Relaxed structures: Cu

One point defect at a time was put into pure Cu: Cu vacancy; H interstitial. The perfect cell has 27 atoms. Its lattice was held, and the atoms relaxed.

A neutral H interstitial in Cu (Fm-3m), 27-atom cell, relaxed in PBE (VASP):
{"group": "Fm-3m", "cell": {"a": 10.899}, "sites": [["Cu", "4a", 0, 0, 0], ["Cu", "24e", 0, 0, 0.3298], ["Cu", "32f", 0.1672, 0.1672, 0.3328], ["Cu", "48h", 0, 0.1668, 0.1668], ["H", "4b", 0, 0, 0.5]]}
